Relaxed structures: Hf2WAl3

In Hf2WAl3, every Hf atom was replaced by Ti, Nb or Ta. Each began in the structure of Hf2WAl3, and the atoms and the lattice relaxed within its symmetry.

Hf2WAl3 (R-3m), relaxed in optB86b-vdW (VASP):
{"group": "R-3m", "cell": {"a": 5.256, "c": 13.084}, "sites": [["Al", "9d", 0, 0.5, 0.5], ["Hf", "6c", 0, 0, 0.3706], ["W", "3a", 0, 0, 0]]}

Hf2WAl3 (R-3m), relaxed in rMS-RPBEl (VASP):
{"group": "R-3m", "cell": {"a": 5.271, "c": 13.104}, "sites": [["Al", "9d", 0, 0.5, 0.5], ["Hf", "6c", 0, 0, 0.3704], ["W", "3a", 0, 0, 0]]}

Hf2WAl3 (R-3m), relaxed in rev-vdW-DF2 (CP2K):
{"group": "R-3m", "cell": {"a": 5.26, "c": 13.119}, "sites": [["Al", "9d", 0, 0.5, 0.5], ["Hf", "6c", 0, 0, 0.3708], ["W", "3a", 0, 0, 0]]}

Ti2WAl3 (R-3m), relaxed in PBEsol (our DFT code):
{"group": "R-3m", "cell": {"a": 5.097, "c": 12.8}, "sites": [["Al", "9d", 0, 0.5, 0.5], ["Ti", "6c", 0, 0, 0.369], ["W", "3a", 0, 0, 0]]}

Ti2WAl3 (R-3m), relaxed in optB86b-vdW (VASP):
{"group": "R-3m", "cell": {"a": 5.118, "c": 12.84}, "sites": [["Al", "9d", 0, 0.5, 0.5], ["Ti", "6c", 0, 0, 0.3691], ["W", "3a", 0, 0, 0]]}

Ti2WAl3 (R-3m), relaxed in r2SCAN+SOC (our DFT code):
{"group": "R-3m", "cell": {"a": 5.117, "c": 12.83}, "sites": [["Al", "9d", 0, 0.5, 0.5], ["Ti", "6c", 0, 0, 0.3697], ["W", "3a", 0, 0, 0]]}

Ti2WAl3 (R-3m), relaxed in HSE06 (our DFT code):
{"group": "R-3m", "cell": {"a": 5.114, "c": 12.777}, "sites": [["Al", "9d", 0, 0.5, 0.5], ["Ti", "6c", 0, 0, 0.3696], ["W", "3a", 0, 0, 0]]}

Nb2WAl3 (R-3m), relaxed in PBEsol (our DFT code):
{"group": "R-3m", "cell": {"a": 5.115, "c": 12.715}, "sites": [["Al", "9d", 0, 0.5, 0.5], ["Nb", "6c", 0, 0, 0.3771], ["W", "3a", 0, 0, 0]]}

Nb2WAl3 (R-3m), relaxed in optB86b-vdW (VASP):
{"group": "R-3m", "cell": {"a": 5.141, "c": 12.765}, "sites": [["Al", "9d", 0, 0.5, 0.5], ["Nb", "6c", 0, 0, 0.3776], ["W", "3a", 0, 0, 0]]}

Nb2WAl3 (R-3m), relaxed in r2SCAN+SOC (our DFT code):
{"group": "R-3m", "cell": {"a": 5.129, "c": 12.798}, "sites": [["Al", "9d", 0, 0.5, 0.5], ["Nb", "6c", 0, 0, 0.3768], ["W", "3a", 0, 0, 0]]}

Nb2WAl3 (R-3m), relaxed in HSE06 (our DFT code):
{"group": "R-3m", "cell": {"a": 5.11, "c": 12.795}, "sites": [["Al", "9d", 0, 0.5, 0.5], ["Nb", "6c", 0, 0, 0.378], ["W", "3a", 0, 0, 0]]}

Ta2WAl3 (R-3m), relaxed in PBEsol (our DFT code):
{"group": "R-3m", "cell": {"a": 5.08, "c": 12.758}, "sites": [["Al", "9d", 0, 0.5, 0.5], ["Ta", "6c", 0, 0, 0.3737], ["W", "3a", 0, 0, 0]]}

Ta2WAl3 (R-3m), relaxed in optB86b-vdW (VASP):
{"group": "R-3m", "cell": {"a": 5.101, "c": 12.805}, "sites": [["Al", "9d", 0, 0.5, 0.5], ["Ta", "6c", 0, 0, 0.3739], ["W", "3a", 0, 0, 0]]}

Ta2WAl3 (R-3m), relaxed in rMS-RPBEl (VASP):
{"group": "R-3m", "cell": {"a": 5.106, "c": 12.82}, "sites": [["Al", "9d", 0, 0.5, 0.5], ["Ta", "6c", 0, 0, 0.373], ["W", "3a", 0, 0, 0]]}

Ta2WAl3 (R-3m), relaxed in r2SCAN+SOC (our DFT code):
{"group": "R-3m", "cell": {"a": 5.094, "c": 12.796}, "sites": [["Al", "9d", 0, 0.5, 0.5], ["Ta", "6c", 0, 0, 0.3744], ["W", "3a", 0, 0, 0]]}

Ta2WAl3 (R-3m), relaxed in HSE06 (our DFT code):
{"group": "R-3m", "cell": {"a": 5.085, "c": 12.821}, "sites": [["Al", "9d", 0, 0.5, 0.5], ["Ta", "6c", 0, 0, 0.3738], ["W", "3a", 0, 0, 0]]}

Ta2WAl3 (R-3m), relaxed in rev-vdW-DF2 (CP2K):
{"group": "R-3m", "cell": {"a": 5.098, "c": 12.838}, "sites": [["Al", "9d", 0, 0.5, 0.5], ["Ta", "6c", 0, 0, 0.3735], ["W", "3a", 0, 0, 0]]}

Ta2WAl3 (R-3m), held on the lattice of Hf2WAl3, relaxed in r2SCAN (our DFT code):
{"group": "R-3m", "cell": {"a": 5.258, "c": 13.1}, "sites": [["Al", "9d", 0, 0.5, 0.5], ["Ta", "6c", 0, 0, 0.3709], ["W", "3a", 0, 0, 0]]}

Ta2WAl3 (R-3m), held on the lattice of Hf2WAl3, relaxed in PBEsol (our DFT code):
{"group": "R-3m", "cell": {"a": 5.238, "c": 13.037}, "sites": [["Al", "9d", 0, 0.5, 0.5], ["Ta", "6c", 0, 0, 0.3706], ["W", "3a", 0, 0, 0]]}

Ta2WAl3 (R-3m), held on the lattice of Hf2WAl3, relaxed in optB86b-vdW (VASP):
{"group": "R-3m", "cell": {"a": 5.256, "c": 13.084}, "sites": [["Al", "9d", 0, 0.5, 0.5], ["Ta", "6c", 0, 0, 0.3709], ["W", "3a", 0, 0, 0]]}

Ta2WAl3 (R-3m), held on the lattice of Hf2WAl3, relaxed in r2SCAN+SOC (our DFT code):
{"group": "R-3m", "cell": {"a": 5.256, "c": 13.088}, "sites": [["Al", "9d", 0, 0.5, 0.5], ["Ta", "6c", 0, 0, 0.3724], ["W", "3a", 0, 0, 0]]}

Ta2WAl3 (R-3m), held on the lattice of Hf2WAl3, relaxed in HSE06 (our DFT code):
{"group": "R-3m", "cell": {"a": 5.269, "c": 13.084}, "sites": [["Al", "9d", 0, 0.5, 0.5], ["Ta", "6c", 0, 0, 0.37], ["W", "3a", 0, 0, 0]]}
